Relaxed structures from a DFT study of Ca on In's site in InP (F-43m)

They can include metastable forms and reference structures, such as a clean host or a free molecule. Learned potentials proposed many of the starting structures, and made any amorphous part.

A periodic cell (CaIn26P27, charge -1), relaxed in r2SCAN+rVV10:
54
Lattice="-8.8286 0 8.8286 0 8.8286 8.8286 -8.8286 8.8286 0" pbc="T T T"
P -4.415 4.412 4.414
P -7.359 7.351 4.403
P -10.304 10.3 4.409
In -5.886 5.899 5.883
In -8.834 8.825 5.874
In -11.767 11.775 5.888
P -7.349 4.413 7.35
P -10.3 7.347 7.357
P -4.409 7.354 7.359
P -13.246 10.3 7.351
P -7.361 10.292 7.356
P -10.301 13.249 7.356
In -8.828 5.874 8.829
In -11.782 8.826 8.823
In -5.88 8.83 8.832
In -14.719 11.772 8.842
In -8.831 11.779 8.826
In -11.801 14.693 8.85
Ca -8.792 17.509 8.865
P -10.306 4.413 10.309
P -7.357 7.349 10.3
P -13.252 7.352 10.299
P -10.301 10.292 10.298
P -4.41 10.298 10.307
P -13.256 13.219 10.3
P -7.357 13.246 10.301
P -16.125 10.369 10.359
P -10.427 16.062 10.423
In -11.773 5.899 11.772
In -8.826 8.831 11.778
In -14.708 8.864 11.778
In -17.642 11.772 11.766
In -11.777 11.771 11.775
In -5.891 11.773 11.767
In -14.713 14.706 11.772
In -8.86 14.683 11.802
In -11.791 17.641 11.79
P -7.351 10.299 13.249
P -16.184 13.22 13.231
P -13.242 16.171 13.245
P -10.298 7.354 13.25
P -13.23 10.291 13.255
P -10.298 13.206 13.268
In -11.756 8.862 14.731
In -14.711 11.77 14.709
In -8.845 11.757 14.734
In -17.633 14.694 14.686
In -11.774 14.701 14.711
In -14.696 17.641 14.695
P -16.058 16.061 16.063
P -10.32 10.331 16.169
P -13.218 13.207 16.187
In -11.754 11.757 17.642
In -14.682 14.681 17.63

A periodic cell (CaIn26P27, charge +1), relaxed in r2SCAN+rVV10:
54
Lattice="-8.8286 0 8.8286 0 8.8286 8.8286 -8.8286 8.8286 0" pbc="T T T"
In -2.646 2.775 0.178
Ca -8.116 7.862 0.716
P -7.499 7.438 4.246
P -10.363 10.357 4.346
P -4.464 4.507 4.363
In -3.266 8.603 5.567
In -5.954 6.034 5.741
In -3.005 2.997 5.816
In -0.03 5.854 5.838
In -8.908 8.899 5.825
In -5.914 11.794 5.91
In -8.663 2.763 6.188
P -7.34 4.618 7.305
P -10.332 7.402 7.323
P -7.4 10.308 7.327
P -13.303 10.355 7.285
P -10.352 13.249 7.305
P -4.463 7.39 7.369
P -9.321 1.385 8.354
In -5.861 3.119 8.704
In -11.83 8.899 8.748
In -2.992 5.849 8.803
In -8.822 6.025 8.831
In -5.91 8.919 8.835
In -8.871 11.799 8.786
P -16.562 10.693 9.918
P -13.411 7.442 10.155
P -10.35 4.627 10.319
P -7.327 7.419 10.329
P -10.329 10.306 10.256
P -4.394 10.289 10.336
P -13.272 13.233 10.314
P -7.398 13.273 10.258
P -10.495 15.95 10.476
In -14.883 9.012 11.603
In -11.919 6.039 11.702
In -8.822 8.917 11.747
In -11.748 11.791 11.742
In -5.911 11.814 11.749
In -8.944 3.126 11.79
In -5.876 5.922 11.78
In -11.819 17.591 11.812
In -9 14.49 11.916
P -13.375 10.353 13.111
P -10.293 7.394 13.196
P -16.171 13.241 13.219
P -7.323 10.287 13.265
P -13.183 16.093 13.3
P -10.269 12.956 13.468
In -14.672 17.588 14.663
In -11.724 14.609 14.76
P -16.013 15.958 15.993
P -13.017 12.959 16.219
In -14.572 14.494 17.482

A periodic cell (CaIn26P27, charge +3), relaxed in r2SCAN+rVV10:
54
Lattice="-8.8286 0 8.8286 0 8.8286 8.8286 -8.8286 8.8286 0" pbc="T T T"
In -2.667 2.781 0.137
In -6.199 8.775 2.633
In -5.895 3.126 2.934
In -3.036 0.188 3.097
P -4.409 4.559 4.417
P -7.482 7.386 4.362
P -10.31 10.435 4.474
In -3.335 8.607 5.497
In -5.723 0.182 5.794
In -5.919 6.01 5.847
In -5.913 11.731 5.843
In -2.906 3.163 5.917
In -8.889 8.881 5.884
In -11.702 5.768 5.956
In -8.691 2.773 6.164
P -7.345 4.555 7.344
P -10.316 7.372 7.342
P -7.406 10.343 7.348
P -13.176 10.437 7.343
P -4.458 7.455 7.404
P -10.245 13.457 7.412
P -9.402 1.294 8.263
In -5.931 3.02 8.754
In -8.812 5.992 8.844
In -11.772 8.884 8.77
In -8.846 11.843 8.812
In -3.071 5.92 8.895
In -5.93 8.955 8.861
Ca -8.633 16.32 9.029
P -16.63 10.416 9.851
P -13.296 7.391 10.175
P -7.412 13.395 10.245
P -10.313 4.559 10.312
P -7.338 7.429 10.319
P -10.306 10.343 10.255
P -4.44 10.376 10.345
P -13.32 13.194 10.324
P -10.681 15.931 10.783
In -8.899 3.022 11.721
In -11.811 6.015 11.737
In -8.793 8.955 11.73
In -11.813 11.729 11.747
In -5.904 5.929 11.752
In -8.961 14.503 12.037
P -13.516 10.245 12.97
P -10.255 7.458 13.2
P -7.305 10.372 13.22
P -16.163 13.199 13.166
P -13.183 16.061 13.295
P -10.324 12.905 13.461
In -8.765 5.924 14.586
P -15.71 15.939 15.808
P -13.031 12.91 16.162
In -14.455 14.509 17.526

A periodic cell (CaIn26P27, atomic moments summing to 0.5 μB), relaxed in r2SCAN+rVV10:
54
Lattice="-8.8286 0 8.8286 0 8.8286 8.8286 -8.8286 8.8286 0" pbc="T T T"
In -5.899 3.007 2.931
In -2.998 0.091 2.989
In -8.857 5.855 3.034
P -4.415 4.448 4.413
P -7.363 7.375 4.417
P -10.301 10.339 4.43
In -5.835 0.091 5.832
In -8.851 2.903 5.948
In -2.933 3.006 5.894
In -11.766 5.898 5.891
In -5.897 5.912 5.888
In -8.837 8.851 5.885
P -7.358 4.419 7.354
P -10.298 7.37 7.36
P -4.425 7.375 7.357
P -13.224 10.341 7.357
P -7.363 10.323 7.358
P -10.288 13.305 7.366
In -11.713 2.905 8.807
In -5.942 2.915 8.845
In -14.624 5.855 8.803
In -8.833 5.888 8.825
In -3.036 5.86 8.846
In -11.771 8.852 8.823
In -5.893 8.85 8.83
In -8.831 11.808 8.825
Ca -8.813 17.191 8.844
P -10.303 4.419 10.3
P -13.238 7.375 10.295
P -7.364 7.369 10.294
P -16.226 10.254 10.257
P -10.297 10.324 10.296
P -4.438 10.34 10.296
P -13.297 13.191 10.309
P -7.371 13.303 10.287
P -10.555 16.004 10.549
In -8.811 2.914 11.713
In -11.767 5.913 11.762
In -5.895 5.9 11.76
In -14.732 8.883 11.753
In -8.825 8.852 11.767
In -11.783 11.779 11.781
P -10.298 7.375 13.234
P -13.24 10.287 13.246
P -7.359 10.339 13.223
P -16.175 13.191 13.186
P -13.243 16.18 13.241
P -10.31 13.185 13.303
In -8.806 5.861 14.621
In -11.75 8.879 14.736
In -14.706 11.779 14.702
P -15.934 16.006 15.933
P -10.249 10.234 16.241
P -13.185 13.186 16.175

A periodic cell (CaIn26P27, charge +2, atomic moments summing to 0.5 μB), relaxed in r2SCAN+rVV10:
54
Lattice="-8.8286 0 8.8286 0 8.8286 8.8286 -8.8286 8.8286 0" pbc="T T T"
In -2.642 2.772 0.17
Ca -8.254 7.728 0.56
In -5.908 3.029 2.922
In -3.008 0.035 3.031
P -7.496 7.413 4.295
P -4.452 4.519 4.376
P -10.341 10.386 4.392
In -3.293 8.589 5.536
In -5.793 0.036 5.816
In -2.985 3.044 5.841
In -5.94 6.02 5.778
In -8.902 8.893 5.848
In -11.71 5.779 5.946
In -5.905 11.762 5.885
In -8.665 2.77 6.187
P -7.338 4.598 7.326
P -10.321 7.392 7.335
P -7.396 10.315 7.333
P -13.262 10.386 7.314
P -10.325 13.297 7.331
P -4.461 7.408 7.381
P -9.332 1.343 8.332
In -5.877 3.097 8.733
In -3.006 5.872 8.817
In -8.815 6.016 8.841
In -11.807 8.892 8.753
In -5.915 8.927 8.845
In -8.867 11.803 8.787
P -16.568 10.59 9.909
P -13.365 7.418 10.159
P -7.408 13.306 10.246
P -10.331 4.6 10.32
P -7.325 7.422 10.33
P -10.321 10.314 10.258
P -4.408 10.318 10.336
P -13.275 13.229 10.328
P -10.574 15.916 10.612
In -14.938 8.921 11.553
In -11.882 6.022 11.715
In -8.81 8.925 11.74
In -11.768 11.761 11.749
In -8.919 3.096 11.775
In -5.878 5.933 11.777
In -8.969 14.476 11.977
P -13.427 10.305 13.055
P -10.277 7.41 13.194
P -7.321 10.316 13.25
P -16.157 13.23 13.208
P -13.176 16.086 13.305
P -10.29 12.93 13.474
In -8.844 5.871 14.646
P -15.862 15.905 15.897
P -13.008 12.928 16.195
In -14.503 14.473 17.517

A periodic cell (CaIn63P64, atomic moments summing to 0.6 μB), relaxed in r2SCAN+rVV10:
128
Lattice="-11.7714 0 11.7714 0 11.7714 11.7714 -11.7714 11.7714 0" pbc="T T T"
In -5.872 5.866 0.006
In -8.83 5.89 2.942
P -4.415 4.41 4.415
P -7.356 7.354 4.415
P -10.3 10.289 4.41
P -13.245 13.237 4.411
In -5.885 0.004 5.886
In -8.83 2.938 5.89
In -2.941 2.939 5.882
In -11.766 5.866 5.899
In -5.886 5.886 5.886
In -8.836 8.826 5.885
In -5.885 11.75 5.887
In -11.775 11.764 5.877
In -8.826 14.701 5.882
In -11.775 17.637 5.873
P -7.357 4.41 7.357
P -10.299 7.346 7.361
P -4.415 7.354 7.356
P -13.243 10.291 7.36
P -7.362 10.285 7.362
P -16.186 13.239 7.357
P -10.304 13.232 7.357
P -13.249 16.178 7.358
In -8.835 5.875 8.835
In -2.942 5.89 8.829
In -11.773 8.819 8.831
In -5.886 8.826 8.835
In -14.715 11.77 8.828
In -8.83 11.769 8.83
In -17.66 14.71 8.831
In -11.771 14.714 8.826
In -5.88 14.7 8.828
P -10.297 4.388 10.298
P -13.239 7.339 10.304
P -7.36 7.345 10.3
P -16.183 10.291 10.3
P -10.301 10.29 10.302
P -4.41 10.288 10.3
P -19.131 13.237 10.297
P -13.242 13.239 10.3
P -7.356 13.232 10.305
P -16.185 16.178 10.294
P -10.3 16.182 10.301
P -13.244 19.13 10.298
In -11.771 5.857 11.772
In -14.712 8.819 11.77
In -8.83 8.819 11.774
In -17.665 11.764 11.768
In -11.771 11.768 11.772
In -5.877 11.763 11.775
In -20.598 14.706 11.799
In -14.716 14.714 11.772
In -8.826 14.714 11.771
In -17.669 17.637 11.767
In -11.771 17.665 11.771
In -14.751 20.564 11.793
Ca -11.767 23.405 11.775
P -13.245 4.388 13.246
P -16.182 7.346 13.245
P -10.302 7.339 13.24
P -19.132 10.288 13.243
P -13.24 10.29 13.242
P -7.359 10.29 13.244
P -16.186 13.232 13.239
P -10.299 13.238 13.244
P -4.411 13.237 13.246
P -19.118 16.178 13.245
P -13.242 16.182 13.243
P -7.358 16.178 13.25
P -16.219 19.084 13.25
P -10.298 19.13 13.245
P -22.011 13.283 13.302
P -13.382 21.933 13.38
In -14.707 5.875 14.708
In -17.657 8.826 14.708
In -11.769 8.818 14.713
In -20.59 11.791 14.724
In -14.712 11.769 14.714
In -8.827 11.769 14.716
In -23.514 14.706 14.715
In -17.66 14.701 14.717
In -11.771 14.714 14.717
In -5.882 14.71 14.712
In -20.601 17.642 14.713
In -14.72 17.648 14.721
In -17.662 20.59 14.715
In -14.745 23.53 14.745
In -11.795 20.564 14.75
P -13.243 7.345 16.183
P -16.18 10.285 16.181
P -10.299 10.29 16.184
P -19.109 13.224 16.205
P -13.237 13.232 16.188
P -7.356 13.239 16.187
P -22.069 16.178 16.196
P -16.186 16.164 16.189
P -10.293 16.178 16.186
P -19.129 19.108 16.185
P -13.249 19.084 16.22
P -16.21 22.05 16.211
In -14.707 8.826 17.657
In -11.767 11.763 17.666
In -14.715 14.7 17.663
In -17.656 17.643 17.658
In -20.599 20.59 17.653
In -14.715 20.59 17.663
P -13.242 10.287 19.133
P -16.202 13.223 19.112
P -10.296 13.237 19.132
P -19.126 16.164 19.129
P -13.242 16.178 19.121
P -22.064 19.084 19.095
P -16.182 19.108 19.132
P -19.103 22.05 19.105
In -14.722 11.789 20.592
In -11.799 14.704 20.601
In -20.593 17.648 20.595
In -14.711 17.641 20.603
In -23.52 20.564 20.564
In -17.651 20.59 20.6
In -20.569 23.53 20.569
P -21.933 21.933 21.934
P -13.3 13.279 22.015
P -16.194 16.178 22.072
P -19.094 19.084 22.066
In -14.713 14.704 23.516
In -20.563 20.564 23.521

A periodic cell (CaIn63P64, charge -1), relaxed in r2SCAN+rVV10:
128
Lattice="-11.7714 0 11.7714 0 11.7714 11.7714 -11.7714 11.7714 0" pbc="T T T"
In -5.876 5.876 0.009
In -5.88 2.938 2.941
P -4.415 4.417 4.415
P -7.358 7.36 4.413
P -10.3 10.297 4.404
P -13.247 13.243 4.406
In -5.885 0.002 5.887
In -8.831 2.939 5.892
In -2.94 2.94 5.88
In -11.763 5.875 5.895
In -5.886 5.891 5.886
In -0.006 5.879 5.881
In -8.834 8.835 5.881
In -11.774 11.769 5.872
In -5.881 11.762 5.891
P -7.356 4.418 7.357
P -10.295 7.358 7.359
P -4.413 7.36 7.358
P -13.243 10.298 7.354
P -7.359 10.295 7.36
P -16.185 13.248 7.357
P -10.303 13.239 7.354
P -13.249 16.184 7.358
In -5.891 2.939 8.831
In -8.832 5.883 8.834
In -2.938 5.892 8.833
In -11.774 8.826 8.827
In -5.88 8.835 8.835
In -14.717 11.77 8.825
In -8.827 11.773 8.828
In -11.77 14.715 8.826
In -5.88 14.71 8.831
P -10.295 4.406 10.3
P -13.24 7.352 10.302
P -7.356 7.358 10.296
P -16.188 10.299 10.299
P -10.299 10.297 10.3
P -4.404 10.296 10.302
P -19.136 13.244 10.295
P -13.243 13.242 10.299
P -7.353 13.238 10.305
P -16.184 16.184 10.293
P -10.302 16.187 10.302
P -13.244 19.138 10.299
In -11.769 5.872 11.774
In -5.89 5.878 11.765
In -14.715 8.825 11.769
In -8.826 8.826 11.775
In -17.671 11.769 11.769
In -11.771 11.77 11.772
In -5.872 11.768 11.776
In -20.587 14.725 11.797
In -14.716 14.716 11.772
In -8.826 14.715 11.771
In -11.771 17.671 11.771
In -14.738 20.575 11.801
Ca -11.759 23.492 11.784
P -13.243 4.406 13.248
P -16.184 7.358 13.248
P -10.298 7.352 13.244
P -19.139 10.297 13.243
P -13.243 10.297 13.244
P -7.353 10.297 13.246
P -16.188 13.239 13.24
P -10.298 13.242 13.245
P -4.405 13.242 13.248
P -19.109 16.198 13.245
P -13.241 16.187 13.241
P -7.358 16.183 13.25
P -16.211 19.096 13.247
P -10.298 19.138 13.245
P -21.987 13.325 13.327
P -13.349 21.963 13.35
In -14.708 5.883 14.711
In -17.662 8.835 14.709
In -11.768 8.826 14.717
In -20.584 11.799 14.73
In -14.715 11.774 14.716
In -8.825 11.77 14.718
In -23.517 14.725 14.727
In -17.658 14.711 14.717
In -11.772 14.715 14.717
In -20.597 17.65 14.717
In -14.716 17.653 14.719
In -8.833 17.663 14.71
In -17.654 20.592 14.719
In -11.801 20.573 14.741
In -14.736 23.514 14.737
P -13.246 7.358 16.187
P -16.182 10.295 16.184
P -10.296 10.297 16.191
P -19.105 13.239 16.209
P -13.238 13.238 16.19
P -7.356 13.246 16.187
P -22.069 16.198 16.205
P -16.183 16.177 16.189
P -10.293 16.183 16.185
P -19.127 19.121 16.187
P -13.244 19.094 16.216
P -16.208 22.063 16.211
In -14.708 8.835 17.663
In -11.767 11.768 17.672
In -20.597 14.712 17.655
In -14.712 14.71 17.663
In -17.655 17.65 17.659
In -20.595 20.592 17.66
In -14.716 20.592 17.657
P -13.241 10.296 19.139
P -16.199 13.238 19.115
P -10.294 13.242 19.138
P -19.125 16.177 19.131
P -13.24 16.194 19.117
P -22.067 19.097 19.103
P -16.182 19.121 19.132
P -19.103 22.063 19.106
In -14.72 11.797 20.595
In -11.793 14.719 20.596
In -14.713 17.648 20.602
In -20.595 17.653 20.598
In -23.513 20.575 20.576
In -17.657 20.592 20.599
In -20.577 23.514 20.579
P -13.311 13.312 22.004
P -21.964 21.963 21.965
P -16.197 16.194 22.075
P -19.098 19.094 22.07
In -14.719 14.719 23.522
In -20.574 20.573 23.513

A periodic cell (CaIn26P27, net moment 1 μB), relaxed in HSE06:
54
Lattice="-8.8286 0 8.8286 0 8.8286 8.8286 -8.8286 8.8286 0" pbc="T T T"
In -5.897 3.001 2.933
In -2.993 0.094 2.986
In -8.849 5.857 3.03
P -4.416 4.451 4.412
P -7.359 7.378 4.416
P -10.297 10.34 4.427
In -5.84 0.093 5.837
In -2.936 3.002 5.891
In -11.763 5.889 5.896
In -5.902 5.908 5.893
In -8.835 8.849 5.884
P -7.361 4.411 7.357
P -10.297 7.368 7.36
P -4.423 7.377 7.353
P -13.227 10.341 7.361
P -7.362 10.322 7.357
P -10.29 13.299 7.365
In -14.627 5.858 8.811
In -8.832 5.885 8.826
In -3.031 5.863 8.839
In -11.772 8.85 8.823
In -5.891 8.849 8.828
In -8.832 11.804 8.825
Ca -8.815 17.236 8.842
In -5.943 2.913 8.851
P -10.301 4.411 10.297
P -13.239 7.378 10.3
P -7.363 7.368 10.294
P -16.221 10.255 10.262
P -10.299 10.322 10.296
P -4.435 10.34 10.293
P -13.288 13.195 10.304
P -7.37 13.298 10.288
P -10.541 16.012 10.538
In -8.805 2.912 11.712
In -11.762 5.908 11.758
In -5.899 5.891 11.757
In -8.827 8.849 11.767
In -14.733 8.884 11.752
In -11.784 11.774 11.783
P -10.303 7.378 13.237
P -13.24 10.281 13.245
P -7.363 10.339 13.225
P -16.181 13.194 13.195
P -13.243 16.173 13.242
P -10.305 13.19 13.293
In -8.814 5.863 14.625
In -11.75 8.882 14.737
In -14.704 11.774 14.701
In -8.856 11.731 14.776
P -15.946 16.013 15.946
P -10.255 10.238 16.234
P -13.195 13.191 16.181
In -11.713 11.732 17.63

A periodic cell (CaIn26P27, charge -1), relaxed in HSE06:
54
Lattice="-8.8286 0 8.8286 0 8.8286 8.8286 -8.8286 8.8286 0" pbc="T T T"
P -4.414 4.417 4.415
P -7.357 7.353 4.404
P -10.306 10.298 4.407
In -5.891 5.896 5.888
In -8.832 8.828 5.875
In -11.768 11.774 5.888
P -7.353 4.405 7.355
P -10.302 7.349 7.355
P -4.404 7.352 7.355
P -13.248 10.299 7.351
P -7.357 10.293 7.358
P -10.301 13.251 7.356
In -8.829 5.876 8.829
In -11.782 8.828 8.825
In -5.876 8.827 8.83
In -14.72 11.767 8.847
In -8.831 11.779 8.825
In -11.796 14.695 8.853
Ca -8.799 17.528 8.859
P -10.302 4.406 10.305
P -13.252 7.352 10.301
P -7.355 7.351 10.303
P -10.299 10.293 10.299
P -4.41 10.298 10.307
P -13.253 13.218 10.3
P -7.357 13.247 10.299
P -16.13 10.362 10.355
P -10.411 16.07 10.411
In -11.767 5.897 11.768
In -8.828 8.828 11.782
In -14.712 8.864 11.773
In -17.637 11.767 11.764
In -11.777 11.768 11.778
In -5.891 11.774 11.769
In -14.711 14.703 11.774
In -8.856 14.688 11.798
In -11.786 17.636 11.784
P -7.351 10.297 13.25
P -16.185 13.219 13.233
P -13.24 16.175 13.245
P -10.3 7.352 13.255
P -13.235 10.286 13.252
P -10.294 13.211 13.262
In -11.757 8.864 14.73
In -14.708 11.769 14.709
In -8.849 11.754 14.732
In -17.631 14.695 14.691
In -11.775 14.698 14.712
In -14.701 17.635 14.7
P -16.073 16.071 16.077
P -10.322 10.332 16.165
P -13.223 13.21 16.193
In -11.754 11.754 17.639
In -14.687 14.688 17.631

A periodic cell (CaIn26P27, charge +1), relaxed in HSE06:
54
Lattice="-8.8286 0 8.8286 0 8.8286 8.8286 -8.8286 8.8286 0" pbc="T T T"
Ca -8.24 7.953 0.581
P -7.496 7.413 4.276
P -4.457 4.489 4.372
P -10.35 10.351 4.357
In -3.274 8.566 5.556
In -2.997 2.984 5.83
In -0.013 5.832 5.842
In -5.932 6.018 5.763
In -8.899 8.891 5.838
In -5.908 11.774 5.906
In -8.67 2.831 6.17
P -7.325 4.63 7.319
P -10.336 7.398 7.323
P -7.394 10.303 7.334
P -13.3 10.351 7.304
P -10.34 13.239 7.319
P -4.451 7.383 7.381
P -9.362 1.466 8.301
In -5.873 3.106 8.717
In -2.987 5.832 8.818
In -8.823 6.035 8.836
In -11.821 8.893 8.758
In -5.898 8.92 8.841
In -8.859 11.793 8.798
In -11.488 2.831 8.99
P -16.594 10.697 9.887
P -13.384 7.416 10.161
P -10.341 4.631 10.334
P -7.323 7.427 10.335
P -10.323 10.303 10.264
P -4.378 10.31 10.32
P -13.276 13.222 10.321
P -7.388 13.265 10.268
P -10.504 15.943 10.492
In -14.869 8.912 11.619
In -11.898 6.019 11.725
In -11.751 11.774 11.749
In -8.938 3.106 11.781
In -5.875 5.915 11.785
In -8.818 8.919 11.76
In -5.906 11.799 11.752
In -11.813 17.612 11.804
In -8.984 14.5 11.9
P -13.381 10.323 13.105
P -10.279 7.383 13.206
P -16.166 13.221 13.211
P -7.338 10.31 13.279
P -13.198 16.126 13.285
P -10.281 12.983 13.454
In -11.745 14.632 14.741
In -14.681 17.612 14.669
P -15.988 15.937 15.976
P -13.03 12.981 16.205
In -14.582 14.498 17.502

A periodic cell (CaIn26P27, charge +3), relaxed in HSE06:
54
Lattice="-8.8286 0 8.8286 0 8.8286 8.8286 -8.8286 8.8286 0" pbc="T T T"
In -2.651 2.792 0.147
In -6.19 8.784 2.642
In -5.896 3.114 2.932
In -3.03 0.198 3.085
P -4.415 4.554 4.411
P -7.48 7.392 4.354
P -10.306 10.433 4.472
In -3.345 8.582 5.486
In -5.736 0.194 5.798
In -5.92 6.011 5.838
In -2.914 3.151 5.91
In -8.884 8.88 5.885
In -5.905 11.73 5.854
In -11.697 5.76 5.961
In -8.682 2.785 6.181
P -7.335 4.569 7.342
P -10.317 7.373 7.34
P -7.406 10.346 7.349
P -13.18 10.433 7.349
P -4.456 7.444 7.4
P -10.248 13.447 7.409
P -9.398 1.297 8.266
In -5.936 3.023 8.751
In -8.814 5.991 8.842
In -11.77 8.881 8.775
In -8.842 11.845 8.815
In -3.077 5.906 8.891
In -5.926 8.953 8.855
Ca -8.652 16.336 9.011
P -16.627 10.433 9.853
P -13.305 7.397 10.177
P -7.409 13.396 10.248
P -10.315 4.572 10.322
P -7.341 7.435 10.316
P -10.305 10.346 10.254
P -4.433 10.383 10.331
P -13.318 13.183 10.327
P -10.691 15.926 10.786
In -8.902 3.024 11.716
In -5.914 5.916 11.742
In -11.82 6.015 11.736
In -8.8 8.953 11.733
In -11.802 11.728 11.755
In -8.954 14.508 12.033
P -13.506 10.254 12.981
P -10.258 7.447 13.202
P -7.32 10.38 13.226
P -16.161 13.187 13.168
P -13.187 16.051 13.291
P -10.307 12.911 13.465
In -8.767 5.909 14.581
P -15.706 15.935 15.799
P -13.026 12.915 16.179
In -14.458 14.513 17.533

A periodic cell (CaIn26P27, charge +2, net moment 1 μB), relaxed in HSE06:
54
Lattice="-8.8286 0 8.8286 0 8.8286 8.8286 -8.8286 8.8286 0" pbc="T T T"
In -5.893 3.009 2.933
In -3 0.071 3.029
P -7.474 7.395 4.326
P -4.436 4.502 4.391
P -10.319 10.381 4.409
In -3.314 8.579 5.514
In -5.796 0.076 5.825
In -5.91 6.001 5.808
In -2.96 3.039 5.864
In -11.726 5.794 5.931
In -8.886 8.878 5.864
In -5.905 11.754 5.885
In -8.672 2.828 6.167
P -7.319 4.601 7.34
P -10.324 7.386 7.334
P -7.391 10.315 7.342
P -13.244 10.384 7.335
P -4.439 7.411 7.391
P -10.299 13.306 7.356
P -9.385 1.42 8.274
In -5.897 3.064 8.748
In -3.012 5.855 8.835
In -8.815 6.018 8.841
In -11.792 8.88 8.77
In -5.905 8.923 8.847
In -8.845 11.8 8.81
In -11.49 2.828 8.985
Ca -8.474 16.613 9.172
P -16.609 10.559 9.868
P -13.332 7.398 10.18
P -10.317 4.601 10.336
P -7.326 7.427 10.33
P -10.313 10.317 10.266
P -4.394 10.335 10.319
P -13.286 13.215 10.325
P -7.387 13.3 10.268
P -10.598 15.897 10.664
In -14.945 8.835 11.542
In -11.85 6.002 11.743
In -8.906 3.06 11.753
In -5.885 5.919 11.772
In -8.809 8.924 11.75
In -11.771 11.754 11.753
In -8.926 14.488 11.976
P -13.448 10.292 13.036
P -10.267 7.412 13.215
P -16.161 13.213 13.196
P -7.336 10.337 13.261
P -13.194 16.107 13.292
P -10.295 12.961 13.46
In -8.825 5.853 14.639
P -15.814 15.89 15.874
P -13.025 12.959 16.19
In -14.508 14.486 17.56

A periodic cell (CaIn26P27, net moment 1 μB), relaxed in DD-RSH-CAM:
54
Lattice="-8.8286 0 8.8286 0 8.8286 8.8286 -8.8286 8.8286 0" pbc="T T T"
In -5.899 3.003 2.931
In -2.993 0.098 2.985
In -8.848 5.857 3.032
P -4.416 4.45 4.412
P -7.357 7.38 4.414
P -10.295 10.343 4.428
In -5.84 0.098 5.837
In -2.934 3.003 5.892
In -11.763 5.89 5.895
In -5.901 5.908 5.892
In -8.835 8.849 5.884
P -7.36 4.411 7.356
P -10.297 7.368 7.36
P -4.422 7.379 7.35
P -13.226 10.344 7.363
P -7.362 10.322 7.357
P -10.289 13.303 7.366
In -14.626 5.859 8.812
In -8.832 5.883 8.826
In -3.033 5.863 8.839
In -11.772 8.849 8.823
In -5.891 8.849 8.828
In -8.832 11.804 8.825
Ca -8.815 17.222 8.843
In -5.947 2.909 8.852
P -10.301 4.41 10.298
P -13.241 7.38 10.302
P -7.363 7.368 10.294
P -16.233 10.244 10.251
P -10.299 10.322 10.296
P -4.436 10.343 10.291
P -13.291 13.193 10.303
P -7.371 13.302 10.286
P -10.541 16.013 10.537
In -8.804 2.909 11.708
In -14.736 8.888 11.749
In -11.763 5.909 11.758
In -5.898 5.893 11.758
In -8.828 8.849 11.767
In -11.784 11.775 11.783
P -10.305 7.38 13.238
P -13.24 10.28 13.245
P -7.365 10.342 13.224
P -16.181 13.193 13.193
P -13.243 16.178 13.242
P -10.304 13.188 13.296
In -8.814 5.863 14.623
In -11.746 8.886 14.74
In -14.703 11.774 14.7
In -8.857 11.727 14.78
P -15.947 16.014 15.946
P -10.243 10.227 16.246
P -13.192 13.189 16.182
In -11.708 11.729 17.629

A periodic cell (CaIn26P27, charge -1), relaxed in DD-RSH-CAM:
54
Lattice="-8.8286 0 8.8286 0 8.8286 8.8286 -8.8286 8.8286 0" pbc="T T T"
P -4.414 4.417 4.415
P -7.357 7.354 4.402
P -10.305 10.298 4.407
In -5.891 5.897 5.887
In -8.832 8.827 5.875
In -11.768 11.774 5.888
P -7.353 4.406 7.354
P -10.302 7.349 7.355
P -4.403 7.353 7.355
P -13.248 10.299 7.351
P -7.357 10.293 7.357
P -10.301 13.253 7.356
In -8.829 5.876 8.829
In -11.782 8.827 8.825
In -5.876 8.827 8.83
In -14.723 11.765 8.847
In -8.831 11.779 8.825
In -11.796 14.696 8.852
Ca -8.798 17.525 8.859
P -10.303 4.406 10.305
P -13.253 7.353 10.301
P -7.355 7.351 10.303
P -10.3 10.293 10.299
P -4.41 10.299 10.307
P -16.136 10.356 10.348
P -13.254 13.218 10.299
P -7.358 13.249 10.299
P -10.406 16.074 10.407
In -11.768 5.897 11.768
In -8.828 8.828 11.782
In -14.713 8.864 11.772
In -17.638 11.765 11.762
In -11.777 11.768 11.779
In -5.891 11.774 11.768
In -14.711 14.703 11.775
In -8.856 14.689 11.797
In -11.785 17.637 11.782
P -16.187 13.218 13.232
P -13.24 16.177 13.245
P -10.301 7.353 13.256
P -13.234 10.285 13.252
P -7.351 10.298 13.25
P -10.293 13.21 13.264
In -11.754 8.865 14.732
In -14.708 11.769 14.709
In -8.848 11.752 14.735
In -17.632 14.696 14.691
In -11.775 14.698 14.711
In -14.702 17.637 14.701
P -16.077 16.075 16.081
P -10.314 10.325 16.172
P -13.222 13.209 16.194
In -11.751 11.751 17.639
In -14.687 14.689 17.63
